Relaxed structures: CrIr5

The outermost plane of Ir on both faces of a (10-10) film of CrIr5 was replaced by Co, Ni or Rh. The film has 18 atoms in its cell. They relaxed, at the in-plane lattice that an earlier step gave it.

A (10-10) film of CrIr5, about 12 Å thick ({11-20} on the underlying hexagonal axes), relaxed in PBEsol:
18
Lattice="4.6849 0 0 0 4.2951 0 0 0 23.8178" pbc="T T F"
Ir 4.555 0 6.629
Ir 3.185 2.148 6.617
Ir 0.892 2.148 7.806
Cr 2.266 0 7.873
Ir 0.012 0 9.195
Ir 3.125 2.148 9.192
Ir 2.347 0 10.558
Ir 0.778 2.148 10.579
Cr 4.682 0 11.909
Ir 3.163 2.148 11.909
Ir 0.778 2.148 13.239
Ir 2.347 0 13.259
Ir 0.012 0 14.623
Ir 3.125 2.148 14.626
Cr 2.266 0 15.945
Ir 0.892 2.148 16.011
Ir 4.555 0 17.189
Ir 3.185 2.148 17.201

A (10-10) film of CrIr5, about 12 Å thick ({11-20} on the underlying hexagonal axes), relaxed in r2SCAN (doubtful: a missing or small moment may come from starting with too little spin, or none):
18
Lattice="4.6849 0 0 0 4.2951 0 0 0 23.8178" pbc="T T F"
Ir 4.551 0 6.596
Ir 3.185 2.148 6.585
Cr 2.263 0 7.849
Ir 0.897 2.148 7.78
Ir 0.013 0 9.17
Ir 3.124 2.148 9.171
Ir 2.349 0 10.551
Ir 0.777 2.148 10.573
Cr 4.681 0 11.909
Ir 3.166 2.148 11.909
Ir 0.777 2.148 13.245
Ir 2.349 0 13.267
Ir 0.013 0 14.648
Ir 3.124 2.148 14.647
Cr 2.263 0 15.968
Ir 0.897 2.148 16.038
Ir 4.551 0 17.222
Ir 3.185 2.148 17.233

A (10-10) film of CrIr5, about 12 Å thick ({11-20} on the underlying hexagonal axes), with Co for the outermost Ir, spin-polarized, relaxed in PBEsol (doubtful):
18
Lattice="4.6849 0 0 0 4.2951 0 0 0 23.5856" pbc="T T F"
Co 4.486 0 6.631
Co 3.261 2.148 6.657
Ir 0.866 2.148 7.647
Cr 2.308 0 7.791
Ir 4.671 0 9.081
Ir 3.127 2.148 9.1
Ir 2.335 0 10.447
Ir 0.784 2.148 10.448
Cr 0.007 0 11.793
Ir 3.167 2.148 11.793
Ir 2.335 0 13.139
Ir 0.784 2.148 13.138
Ir 4.671 0 14.504
Ir 3.127 2.148 14.485
Cr 2.308 0 15.795
Ir 0.866 2.148 15.939
Co 3.261 2.148 16.928
Co 4.486 0 16.955

A (10-10) film of CrIr5, about 12 Å thick ({11-20} on the underlying hexagonal axes), with Co for the outermost Ir, spin-polarized, relaxed in r2SCAN (doubtful):
18
Lattice="4.6849 0 0 0 4.2951 0 0 0 23.5856" pbc="T T F"
Co 4.61 0 6.475
Co 3.114 2.148 6.496
Ir 0.768 2.148 7.576
Cr 2.365 0 7.793
Ir 0.005 0 9.037
Ir 3.14 2.148 9.076
Ir 2.36 0 10.436
Ir 0.796 2.148 10.422
Cr 0.014 0 11.793
Ir 3.149 2.148 11.793
Ir 2.36 0 13.15
Ir 0.796 2.148 13.163
Ir 0.005 0 14.549
Ir 3.14 2.148 14.509
Cr 2.365 0 15.793
Ir 0.768 2.148 16.01
Co 4.61 0 17.111
Co 3.114 2.148 17.089

A (10-10) film of CrIr5, about 12 Å thick ({11-20} on the underlying hexagonal axes), with Ni for the outermost Ir, spin-polarized, relaxed in PBEsol:
18
Lattice="4.6849 0 0 0 4.2951 0 0 0 23.5856" pbc="T T F"
Ni 4.6 0 6.65
Ni 3.211 2.148 6.675
Ir 0.834 2.148 7.666
Cr 2.306 0 7.809
Ir 4.665 0 9.077
Ir 3.124 2.148 9.095
Ir 2.337 0 10.448
Ir 0.774 2.148 10.45
Cr 4.678 0 11.793
Ir 3.154 2.148 11.793
Ir 2.337 0 13.137
Ir 0.774 2.148 13.135
Ir 4.665 0 14.508
Ir 3.124 2.148 14.49
Cr 2.306 0 15.777
Ir 0.834 2.148 15.92
Ni 4.6 0 16.935
Ni 3.211 2.148 16.91

A (10-10) film of CrIr5, about 12 Å thick ({11-20} on the underlying hexagonal axes), with Ni for the outermost Ir, spin-polarized, relaxed in r2SCAN (doubtful):
18
Lattice="4.6849 0 0 0 4.2951 0 0 0 23.5856" pbc="T T F"
Ni 4.625 0 6.567
Ni 3.173 2.148 6.578
Ir 0.79 2.148 7.614
Cr 2.323 0 7.697
Ir 0.001 0 9.058
Ir 3.13 2.148 9.064
Ir 2.346 0 10.439
Ir 0.785 2.148 10.424
Cr 4.68 0 11.793
Ir 3.138 2.148 11.793
Ir 2.346 0 13.146
Ir 0.785 2.148 13.162
Ir 0.001 0 14.527
Ir 3.13 2.148 14.521
Cr 2.323 0 15.889
Ir 0.79 2.148 15.972
Ni 4.625 0 17.019
Ni 3.173 2.148 17.007

A (10-10) film of CrIr5, about 12 Å thick ({11-20} on the underlying hexagonal axes), with Rh for the outermost Ir, relaxed in PBEsol:
18
Lattice="4.6849 0 0 0 4.2951 0 0 0 23.5856" pbc="T T F"
Rh 0.139 0 6.453
Rh 3.104 2.148 6.513
Ir 0.824 2.148 7.73
Cr 2.279 0 7.806
Ir 4.66 0 9.044
Ir 3.101 2.148 9.068
Ir 2.335 0 10.44
Ir 0.747 2.148 10.462
Cr 4.653 0 11.793
Ir 3.131 2.148 11.793
Ir 2.335 0 13.146
Ir 0.747 2.148 13.123
Ir 4.66 0 14.541
Ir 3.101 2.148 14.518
Cr 2.279 0 15.779
Ir 0.824 2.148 15.856
Rh 0.139 0 17.133
Rh 3.104 2.148 17.073

A (10-10) film of CrIr5, about 12 Å thick ({11-20} on the underlying hexagonal axes), with Rh for the outermost Ir, relaxed in r2SCAN (doubtful: a missing or small moment may come from starting with too little spin, or none):
18
Lattice="4.6849 0 0 0 4.2951 0 0 0 23.5856" pbc="T T F"
Rh 0.163 0 6.409
Rh 3.102 2.148 6.483
Ir 0.825 2.148 7.703
Cr 2.271 0 7.792
Ir 4.654 0 9.012
Ir 3.098 2.148 9.048
Ir 2.338 0 10.432
Ir 0.742 2.148 10.455
Cr 4.646 0 11.793
Ir 3.13 2.148 11.793
Ir 0.742 2.148 13.13
Ir 2.338 0 13.153
Ir 3.098 2.148 14.538
Ir 4.654 0 14.574
Cr 2.271 0 15.794
Ir 0.825 2.148 15.883
Rh 3.102 2.148 17.102
Rh 0.163 0 17.177
